Ba2AuAg3Sn4 (P-4m2)

The starting structure is a calculated one from the Alexandria database (agm004525860).

Method
r2SCAN: meta-GGA DFT (VASP), gave the structure
PBEsol: plane-wave DFT (VASP), relaxed for itself
PET-OMAD-S: machine-learned potential, relaxed for itself
BEEF-vdW: plane-wave DFT (VASP), relaxed for itself

Computing times, on virtual CPUs of a shared AMD EPYC server
Method | k-points | One run
r2SCAN (VASP) | 7×7×3 | 4.2 min on 4 CPUs
PBEsol (VASP) | 7×7×3 | 3.1 min on 2 CPUs
BEEF-vdW (VASP) | 7×7×3 | 4.3 min on 8 CPUs
revTPSS (VASP) | 7×7×3 | 7.6 min on 2 CPUs
PET-OMAD-S | n/a | under 1 s on 1 CPU
One run is the wall time to compute the 10-atom cell from scratch, at fixed geometry with those k-points, plus any analysis of its bands, orbitals and charges, which differs between methods.

BEEF-vdW is a GGA with nonlocal correlation for dispersion forces, fitted with surface chemistry in mind. The density of states is a broadened average over interpolated bands, and can be 20% or more from the value at the Fermi level itself.

Properties
Formation energy (eV/atom): r2SCAN gives −0.463, PBEsol gives −0.480, PET-OMAD-S gives −0.462, BEEF-vdW gives −0.413
Volume per atom (Å³): r2SCAN gives 26.71, PBEsol gives 25.74, PET-OMAD-S gives 25.70, BEEF-vdW gives 28.23
Density of states at E_F (states/eV per atom): r2SCAN gives 0.49, PBEsol gives 0.51, BEEF-vdW gives 0.56

It has no band gap in r2SCAN.

Stability
At 0 K, PET-OMAD-S finds a vibration that is very soft or unstable.

Structure
The crystal is tetragonal (P-4m2). Its primitive cell in fractional coordinates:
a, b, c = 4.833, 4.833, 11.433 Å; α, β, γ = 90°, 90°, 90°
Ag 0 0 0
Ag 0 0.5 0.6337
Ag 0.5 0 0.3663
Sn 0.5 0.5 0.5
Sn 0 0 0.5
Sn 0 0.5 0.8761
Sn 0.5 0 0.1239
Ba 0 0.5 0.2423
Ba 0.5 0 0.7577
Au 0.5 0.5 0